Relaxed structures: AgCuCl2

In AgCuCl2, a fraction x of the Ag atoms was replaced by Na. Every composition used one cell of 12 atoms with 3 of these sites, and the atoms and the lattice relaxed.

AgCuCl2 (P3m1), relaxed in PBEsol (Quantum ESPRESSO):
{"group": "P3m1", "cell": {"a": 3.787, "c": 6.832}, "sites": [["Ag", "1a", 0, 0, 0.8471], ["Cl", "1a", 0, 0, 0.4854], ["Cl", "1b", "1/3", "2/3", 0.0441], ["Cu", "1b", "1/3", "2/3", 0.3734]]}

NaCuCl2 (P3m1), relaxed in PBEsol (Quantum ESPRESSO):
{"group": "P3m1", "cell": {"a": 3.93, "c": 6.797}, "sites": [["Cl", "1a", 0, 0, 0.4691], ["Cl", "1b", "1/3", "2/3", 0.0414], ["Cu", "1b", "1/3", "2/3", 0.3785], ["Na", "1a", 0, 0, 0.8609]]}
